Computed properties of V2CN (Amm2)

V2CN was modelled from Ta2CN (Amm2; itself made from TaN by substitution) by replacing Ta by V.

We optimised the atoms and lattice with plane-wave r2SCAN, keeping the symmetry. For comparison we relaxed it with the hybrid HSE06.

Computing times, on virtual CPUs of a shared AMD EPYC server
Method | k-points | One run
r2SCAN | 5×7×7 | 61 s on 1 CPU
r2SCAN+rVV10 | 5×7×7 | 46 s on 1 CPU
HSE06 | 5×7×7 | 1.7 min on 4 CPUs
PBEsol+DMFT (w2dynamics) | 8×8×6 | not given
One run is the wall time to compute the 12-atom cell from scratch, at fixed geometry with those k-points, plus any analysis of its bands, orbitals and charges, which differs between methods. DMFT's k-points and times are for primitive cells, which can have fewer atoms, and one run covers its bands and all the iterations of its loop.

The formation energy's elemental references include diamond-cubic C. The resistivity is only the part that phonons cause in a perfect, ordered crystal, by the Boltzmann equation with harmonic phonons and no thermal expansion. In tests, half of 74 compounds measured 1.1 to 2 times r2SCAN's value, or 1.2 to 2.1 times PBEsol's, in part from their defects. A quarter measured more, carbides often several times as much, and a few about a third less than was computed. The mean over directions is the inverse of the mean conductivity, and is near a polycrystal's value. HSE06 tends to make a metal's bands too wide and its moments too large, so a GGA is often nearer to measurement.

The crystal is orthorhombic (Amm2). Its primitive cell in extended XYZ format, in Å:
12
Lattice="5.4125 0 0 0 4.276 2.4602 0 -4.276 2.4602" pbc="T T T"
C 0 0 1.853
C 2.706 2.622 1.519
C 2.706 -2.622 1.519
N 0 2.621 1.509
N 0 -2.621 1.509
N 2.706 0 1.932
V 0 0 4.857
V 4.057 -1.424 2.463
V 4.057 1.424 2.463
V 2.706 0 0.053
V 1.355 -1.424 2.463
V 1.355 1.424 2.463

Formation energy (eV/atom): r2SCAN gives −0.638, HSE06 gives −0.604
Volume per atom (Å³): r2SCAN gives 9.49, HSE06 gives 9.26
Resistivity from phonons at 300 K (mean over directions), in μΩ cm: r2SCAN gives 56.3
Bulk modulus (GPa): HSE06 gives 305

It has no band gap in r2SCAN, and the states at the Fermi level are mainly V d. It has none in HSE06 either. Dynamical mean-field theory (PBEsol+DMFT in w2dynamics; U = 5.8 eV and J = 0.64 eV on V d; a static U of 6 eV on N p) describes the paramagnet at 600 K. Such results depend on U and J, and some true Mott insulators stay metals. The paramagnet is a Fermi liquid. It has a mass enhancement of 1.2 and no large unscreened d moment.

A sample of this composition has been made, with a cell that fits Fm-3m (Roldán et al., 2014).

At 0 K, r2SCAN finds no imaginary vibration in a supercell of 96 atoms.